Computed properties of Y4Ni8AlGaGe6 (I-42m)

This crystal was modelled from Y2Ni4GaGe3 (P-4m2) by replacing 50% of the Ga by Al in an ordered pattern.

How was it computed?
r2SCAN: meta-GGA DFT (our DFT code), gave the structure
HSE06: hybrid DFT (our DFT code), relaxed for itself
PBEsol: plane-wave DFT (our DFT code), relaxed for itself

Computing times, on virtual CPUs of a shared AMD EPYC server
Method | k-points | One run
r2SCAN (our DFT code) | 6×6×6 | 2.4 min on 2 CPUs
r2SCAN (GPAW) | 6×6×6 | not given
PBEsol (our DFT code) | 6×6×6 | 3 min on 1 CPU
r2SCAN+rVV10 (our DFT code) | 6×6×6 | 92 s on 2 CPUs
HSE06 (our DFT code) | 6×6×6 | 2.9 min on 16 CPUs
One run is the wall time to compute the 20-atom cell from scratch, at fixed geometry with those k-points, plus any analysis of its bands, orbitals and charges, which differs between methods.

The properties listed below are for a state with no moment on Ni. HSE06 tends to make a metal's bands too wide and its moments too large, so a GGA is often nearer to measurement. The density of states is a broadened average over interpolated bands, and can be 20% or more from the value at the Fermi level itself. The k-mesh alone can make changes of about 3% in the density of states, so its trend here is hardly resolved.

What does the calculation predict?
Property | r2SCAN | HSE06 | PBEsol
Formation energy (eV/atom) | −0.731 | −0.758 | −0.758
Volume per atom (Å³) | 15.75 | 15.76 | 15.48
Bulk modulus (GPa) | n/a | n/a | 136
Density of states within 0.4 eV of E_F (states/eV per atom) | 0.57 | 0.43 | 0.60
Shear modulus (GPa) | n/a | n/a | 57

It has no band gap in r2SCAN. It has none in HSE06 either.

What is known of its stability?
At 0 K, PBEsol finds no imaginary vibration at the zone centre.

Where are the atoms?
{"space_group": "I-42m (No. 121)", "abc_angstrom": [5.677, 5.677, 19.546], "angles": [90, 90, 90], "sites": [["Ni", "4d", 0, 0.5, 0.25], ["Ni", "4e", 0, 0, 0.2504], ["Ni", "8i", 0.2502, 0.2502, 0.4337], ["Al", "2a", 0, 0, 0], ["Ga", "2b", 0, 0, 0.5], ["Ge", "4c", 0, 0.5, 0], ["Ge", "8i", 0.2508, 0.2508, 0.3147], ["Y", "8i", 0.2507, 0.2507, 0.1259]]}